Relaxed structures: Cs2TiGe3O9

Biaxial strain was applied to Cs2TiGe3O9 in the (0001) plane. Positive strain is tensile. The atoms and the rest of the lattice relaxed, so that the only stress is the imposed one.

Cs2TiGe3O9 (P63/m), -1.5% biaxial strain in the (0001) plane, relaxed in PBE (VASP):
{"group": "P6_3/m", "cell": {"a": 7.208, "c": 10.635}, "sites": [["Cs", "4f", "1/3", "2/3", 0.0566], ["Ge", "6h", 0.1379, 0.3675, 0.75], ["O", "6h", 0.0664, 0.576, 0.75], ["O", "12i", 0.0325, 0.2379, 0.6074], ["Ti", "2b", 0, 0, 0]]}

Cs2TiGe3O9 (P63/m), -0.75% biaxial strain in the (0001) plane, relaxed in PBE (VASP):
{"group": "P6_3/m", "cell": {"a": 7.263, "c": 10.591}, "sites": [["Cs", "4f", "1/3", "2/3", 0.0579], ["Ge", "6h", 0.1404, 0.3685, 0.75], ["O", "6h", 0.0684, 0.5751, 0.75], ["O", "12i", 0.0353, 0.2383, 0.6073], ["Ti", "2b", 0, 0, 0]]}

Cs2TiGe3O9 (P63/m), +0.75% biaxial strain in the (0001) plane, relaxed in PBE (VASP):
{"group": "P6_3/m", "cell": {"a": 7.373, "c": 10.509}, "sites": [["Cs", "4f", "1/3", "2/3", 0.0594], ["Ge", "6h", 0.1448, 0.3705, 0.75], ["O", "6h", 0.0722, 0.5736, 0.75], ["O", "12i", 0.0412, 0.239, 0.607], ["Ti", "2b", 0, 0, 0]]}

Cs2TiGe3O9 (P63/m), +1.5% biaxial strain in the (0001) plane, relaxed in PBE (VASP):
{"group": "P6_3/m", "cell": {"a": 7.428, "c": 10.473}, "sites": [["Cs", "4f", "1/3", "2/3", 0.0602], ["Ge", "6h", 0.1474, 0.3716, 0.75], ["O", "6h", 0.0739, 0.5724, 0.75], ["O", "12i", 0.045, 0.2396, 0.6069], ["Ti", "2b", 0, 0, 0]]}

Cs2TiGe3O9 (P63/m), +1.5% biaxial strain in the (0001) plane, other dimensions held, relaxed in PBE (VASP):
{"group": "P6_3/m", "cell": {"a": 7.428, "c": 10.549}, "sites": [["Cs", "4f", "1/3", "2/3", 0.0601], ["Ge", "6h", 0.1485, 0.3713, 0.75], ["O", "6h", 0.0735, 0.5711, 0.75], ["O", "12i", 0.0481, 0.2402, 0.6072], ["Ti", "2b", 0, 0, 0]]}
